Computed properties of TaIr3O8 (R-3)

This crystal was derived from NbIr3O8 (R-3; itself made from IrO2 by substitution) by replacing Nb by Ta.

PBEsol: plane-wave DFT (VASP), gave the structure
MACE-MPA-0: machine-learned potential, relaxed for itself

Computing times, on virtual CPUs of a shared server
Method | k-points | One run
PBEsol (VASP) | 6×6×6 | 3 min on 1 CPU
MACE-MPA-0 | n/a | under 1 s on 1 CPU
One run is the wall time to compute the 12-atom cell from scratch, at fixed geometry with those k-points, plus any analysis of its bands, orbitals and charges, which differs between methods.

The density of states is a broadened average over interpolated bands, and can be 20% or more from the value at the Fermi level itself.

The crystal is trigonal (R-3). Its primitive cell in extended XYZ format, in Å:
12
Lattice="3.4866 -2.013 -2.8291 -3.4866 -2.013 -2.8291 0 4.026 -2.8291" pbc="T T T"
O 0 0 -1.375
O 0.689 -1.619 -5.229
O -1.746 0.213 -5.229
O 1.058 1.406 -5.229
O 0 0 -7.112
O -0.689 1.619 -3.259
O 1.746 -0.213 -3.259
O -1.058 -1.406 -3.259
Ta 0 0 -4.244
Ir 1.743 -1.006 -1.415
Ir -1.743 -1.006 -1.415
Ir 0 2.013 -1.415

At 0 K, MACE-MPA-0 finds it unstable, with imaginary vibration at the zone centre (down to 87i cm⁻¹).

Property | Method and value
Formation energy (eV/atom) | PBEsol gives −1.323
Volume per atom (Å³) | PBEsol gives 9.93, MACE-MPA-0 gives 10.40
Bulk modulus (GPa) | MACE-MPA-0 gives 268
Density of states within 0.4 eV of E_F (states/eV per atom) | PBEsol gives 0.40

It has no band gap in PBEsol, and the states at the Fermi level are mainly Ir d and O p.